Monoclinic VFe2Ni2 from first principles

VFe2Ni2 was derived from VFe2Pt2 (C2/m) by replacing Pt by Ni.

How was it computed?
VASP relaxed the cell in PBEsol, with PBE PAW potentials (V_sv, Fe, Ni), a 500 eV cutoff, Gaussian smearing of 0.1 eV. A copy was also relaxed with the machine-learned potential MACE-MPA-0.

Computing times, on virtual CPUs of a shared Intel Xeon server
Method | k-points | One run
PBEsol (VASP) | 11×11×9 | not given
r2SCAN (VASP) | 11×11×9 | not given
MACE-MPA-0 | n/a | under 1 s on 1 CPU
PBEsol+DMFT (w2dynamics) | 12×12×12 | 11 min on 16 CPUs
One run is the wall time to compute the 5-atom cell from scratch, at fixed geometry with those k-points, plus any analysis of its bands, orbitals and charges, which differs between methods. DMFT's k-points and times are for primitive cells, which can have fewer atoms, and one run covers its bands and all the iterations of its loop.

Bulk VFe2Ni2 (VFe2Ni2) was computed with parallel spins. At its relaxed geometry under PBEsol, the lower of two antiparallel starts ends about 25 meV per magnetic atom lower, so the moment, gap and stability given are not the ground state's.

Where are the atoms?
The crystal is monoclinic, C2/m (No. 12), with a = 7.811 Å, b = 3.504 Å, c = 5.548 Å, β = 133.9°. Its sites are V 2a (0, 0, 0); Fe 4i (0.405, 0, 0.207); Ni 4i (0.197, 0, 0.598).

What is known of its stability?
At 0 K, MACE-MPA-0 finds no imaginary vibration in a supercell of 40 atoms.

What does the calculation predict?
Property | Method and value
Formation energy (eV/atom) | MACE-MPA-0 gives −0.089
Volume per atom (Å³) | MACE-MPA-0 gives 11.60
Bulk modulus (GPa) | MACE-MPA-0 gives 167

Dynamical mean-field theory (PBEsol+DMFT in w2dynamics; U = 6.6 eV and J = 0.82 eV on Fe d; U = 8.5 eV and J = 0.93 eV on Ni d; U = 4.9 eV and J = 0.64 eV on V d) describes the paramagnet at 600 K. Such results depend on U and J. The paramagnet is a Fermi liquid. It has a mass enhancement of 2.0 and unscreened d moments of up to 1.0 μB.